Relaxed structures: PbZn2CdSe2Te2

In PbZn2CdSe2Te2, every Cd atom was replaced by Mg or Hg. Each began in the structure of PbZn2CdSe2Te2, and the atoms and the lattice relaxed within its symmetry.

PbZn2CdSe2Te2 (Cm), relaxed in LDA (CP2K):
{"group": "Cm", "cell": {"a": 15.07, "b": 4.219, "c": 6.745, "beta": 98.84}, "sites": [["Cd", "2a", 0.2974, 0.5, 0.4204], ["Pb", "2a", 0.0343, 0, 0.2849], ["Se", "2a", 0.2154, 0, 0.5366], ["Se", "2a", 0.4589, 0.5, 0.6428], ["Te", "2a", 0.1509, 0.5, 0.0245], ["Te", "2a", 0.3857, 0, 0.1239], ["Zn", "2a", 0.2251, 0, 0.8899], ["Zn", "2a", 0.4842, 0, 0.8287]]}

PbMgZn2Se2Te2 (Cm), relaxed in r2SCAN (our DFT code):
{"group": "Cm", "cell": {"a": 15.305, "b": 4.264, "c": 6.849, "beta": 100.21}, "sites": [["Mg", "2a", 0.2947, 0.5, 0.4161], ["Pb", "2a", 0.0352, 0, 0.2953], ["Se", "2a", 0.2238, 0, 0.5358], ["Se", "2a", 0.4531, 0.5, 0.6438], ["Te", "2a", 0.1523, 0.5, 0.0198], ["Te", "2a", 0.3867, 0, 0.1267], ["Zn", "2a", 0.2246, 0, 0.8837], ["Zn", "2a", 0.4813, 0, 0.8305]]}

PbMgZn2Se2Te2 (Cm), relaxed in HSE06 (our DFT code):
{"group": "Cm", "cell": {"a": 15.293, "b": 4.272, "c": 6.862, "beta": 100.06}, "sites": [["Mg", "2a", 0.2952, 0.5, 0.4155], ["Pb", "2a", 0.0352, 0, 0.2942], ["Se", "2a", 0.2239, 0, 0.5339], ["Se", "2a", 0.4533, 0.5, 0.6425], ["Te", "2a", 0.1523, 0.5, 0.0224], ["Te", "2a", 0.3867, 0, 0.1301], ["Zn", "2a", 0.2244, 0, 0.8829], ["Zn", "2a", 0.4808, 0, 0.8303]]}

PbZn2HgSe2Te2 (Cm), relaxed in r2SCAN (our DFT code):
{"group": "Cm", "cell": {"a": 15.896, "b": 4.264, "c": 7.224, "beta": 102.26}, "sites": [["Hg", "2a", 0.3003, 0.5, 0.5508], ["Pb", "2a", 0.0198, 0, 0.248], ["Se", "2a", 0.2068, 0, 0.5564], ["Se", "2a", 0.4664, 0.5, 0.6132], ["Te", "2a", 0.1518, 0.5, 0.0239], ["Te", "2a", 0.3919, 0, 0.0557], ["Zn", "2a", 0.2195, 0, 0.8985], ["Zn", "2a", 0.4952, 0, 0.8052]]}

PbZn2HgSe2Te2 (Cm), relaxed in HSE06 (our DFT code):
{"group": "Cm", "cell": {"a": 15.958, "b": 4.26, "c": 7.329, "beta": 102.73}, "sites": [["Hg", "2a", 0.2996, 0.5, 0.5559], ["Pb", "2a", 0.0194, 0, 0.2486], ["Se", "2a", 0.2074, 0, 0.5614], ["Se", "2a", 0.4647, 0.5, 0.6081], ["Te", "2a", 0.1513, 0.5, 0.0246], ["Te", "2a", 0.3942, 0, 0.0518], ["Zn", "2a", 0.2196, 0, 0.9008], ["Zn", "2a", 0.4956, 0, 0.8006]]}

PbZn2HgSe2Te2 (Cm), relaxed in LDA (CP2K):
{"group": "Cm", "cell": {"a": 15.559, "b": 4.204, "c": 6.978, "beta": 102.38}, "sites": [["Hg", "2a", 0.2984, 0.5, 0.5377], ["Pb", "2a", 0.021, 0, 0.2461], ["Se", "2a", 0.2044, 0, 0.5519], ["Se", "2a", 0.467, 0.5, 0.6114], ["Te", "2a", 0.1536, 0.5, 0.0356], ["Te", "2a", 0.3918, 0, 0.0611], ["Zn", "2a", 0.2197, 0, 0.9018], ["Zn", "2a", 0.4957, 0, 0.8061]]}

PbMgZn2Se2Te2 (Cm), held on the lattice of PbZn2CdSe2Te2, relaxed in PBEsol (our DFT code):
{"group": "Cm", "cell": {"a": 15.217, "b": 4.25, "c": 6.774, "beta": 98.45}, "sites": [["Mg", "2a", 0.2991, 0.5, 0.4083], ["Pb", "2a", 0.0394, 0, 0.2928], ["Se", "2a", 0.2225, 0, 0.5324], ["Se", "2a", 0.4532, 0.5, 0.6461], ["Te", "2a", 0.1486, 0.5, 0.0219], ["Te", "2a", 0.3832, 0, 0.1329], ["Zn", "2a", 0.2256, 0, 0.8855], ["Zn", "2a", 0.4801, 0, 0.8318]]}

PbMgZn2Se2Te2 (Cm), held on the lattice of PbZn2CdSe2Te2, relaxed in r2SCAN (our DFT code) (doubtful: this method may have relaxed the cell to another structure than the given one):
{"group": "Cm", "cell": {"a": 15.87, "b": 4.311, "c": 7.103, "beta": 105.51}, "sites": [["Mg", "2a", 0.2181, 0, 0.5446], ["Pb", "2a", 0.4735, 0.5, 0.7074], ["Se", "2a", 0.0477, 0, 0.3778], ["Se", "2a", 0.2796, 0.5, 0.4438], ["Te", "2a", 0.1022, 0.5, 0.9151], ["Te", "2a", 0.3393, 0, 0.9731], ["Zn", "2a", 0.0131, 0.5, 0.1839], ["Zn", "2a", 0.2748, 0.5, 0.1026]]}

PbMgZn2Se2Te2 (Cm), held on the lattice of PbZn2CdSe2Te2, relaxed in HSE06 (our DFT code) (doubtful: this method may have relaxed the cell to another structure than the given one):
{"group": "Cm", "cell": {"a": 15.962, "b": 4.275, "c": 7.256, "beta": 103.55}, "sites": [["Mg", "2a", 0.2109, 0, 0.5096], ["Pb", "2a", 0.4772, 0.5, 0.721], ["Se", "2a", 0.0449, 0, 0.382], ["Se", "2a", 0.2832, 0.5, 0.4442], ["Te", "2a", 0.1032, 0.5, 0.9236], ["Te", "2a", 0.3432, 0, 0.975], ["Zn", "2a", 0.009, 0.5, 0.1873], ["Zn", "2a", 0.2768, 0.5, 0.1056]]}
